Crystal record: In2CrN3 (C2/m)

In2CrN3 was modelled from Sc2TiN3 (I4/mmm) by replacing Ti by Cr, then replacing Sc by In.

The geometry is from PBEsol (our DFT code, 420 eV cutoff) under symmetry constraints. Values from the hybrid HSE06 (our DFT code) follow a separate relaxation.

Computing times, on virtual CPUs of a shared Intel Xeon server
Method | k-points | One run
PBEsol (our DFT code) | 8×4×8 | 3.2 min on 1 CPU
r2SCAN (our DFT code) | 8×4×8 | 2.1 min on 1 CPU
PBE0 (our DFT code) | 5×3×5 | 1.8 min on 2 CPUs
HSE06 (our DFT code) | 5×3×5 | 1.7 min on 2 CPUs
HSE06 (VASP) | 4×2×4 | not given
PBEsol+DMFT (w2dynamics) | 12×12×12 | not given
One run is the wall time to compute the 12-atom cell from scratch, at fixed geometry with those k-points, plus any analysis of its bands, orbitals and charges, which differs between methods. Semilocal runs correct the energies, forces and stresses of PBE0 (our DFT code) and HSE06 (our DFT code) for a coarse k-mesh, and a single run's time leaves them out. DMFT's k-points and times are for primitive cells, which can have fewer atoms, and one run covers its bands and all the iterations of its loop.

To within 0.02 Å, the relaxed crystal has the higher symmetry Immm. A machine-learned potential finds that this structure, once disturbed, distorts and gains at least 10 meV per atom. The relaxed crystal lies within 0.1 Å of the higher symmetry I4/mmm. In a test of crystals so near a higher symmetry, about one in twenty had stopped over 1 meV per atom short of its minimum. The HSE06 k-mesh is coarse, which can put its gap about 0.1 eV off. Bulk In2CrN3 was computed with one antiparallel order, which can lower its symmetry. At its relaxed geometry under PBEsol, the parallel order ends about 75 meV per magnetic atom higher, and no other order was tried.

The crystal is monoclinic (C2/m). Its 12-atom cell in POSCAR format:
In2CrN3
1.0
0 -3.1846 0
-6.294 0 -0.001
1.5723 -1.5923 -6.8236
N In Cr
6 4 2
Direct
0.5 0.25 0
0.1581 0.4209 0.6838
0.8419 0.0791 0.3162
0.5 0.75 0
0.1581 0.9209 0.6838
0.8419 0.5791 0.3162
0.337 0.3315 0.326
0.663 0.1685 0.674
0.337 0.8315 0.326
0.663 0.6685 0.674
0 0 0
0 0.5 0

Property | Method and value
Band gap (eV) | PBEsol gives 0.25, HSE06 gives 1.84
Formation energy (eV/atom) | PBEsol gives 0.121, HSE06 gives 0.064
Volume per atom (Å³) | PBEsol gives 11.40, HSE06 gives 11.42
Bulk modulus (GPa) | PBEsol gives 197

The PBEsol gap is so narrow that the bands may be crossed or inverted. In Quantum ESPRESSO, PBEsol gives a formation energy of 0.076 eV/atom. PBE0 typically makes a semiconductor's gap 0.5 eV too wide. The hybrid PBE0 in our DFT code disagrees on the band gap, giving 2.55 eV. r2SCAN in our DFT code disagrees on the formation energy, giving −0.087 eV/atom. Dynamical mean-field theory (PBEsol+DMFT in w2dynamics; U = 5.7 eV and J = 0.7 eV on Cr d; a static U of 6 eV on N p) describes the paramagnet at 600 K. Such results depend on U and J, and a gap is typically 0.6 eV off. The paramagnet is an insulator, whose states are 59% Cr d just below the gap and 78% just above. It has a gap of about 0.6 eV and unscreened d moments of up to 3.0 μB.

At 0 K, PBEsol finds it unstable, with imaginary vibration at the zone centre (down to 279i cm⁻¹). In PBEsol it is unstable against its elements.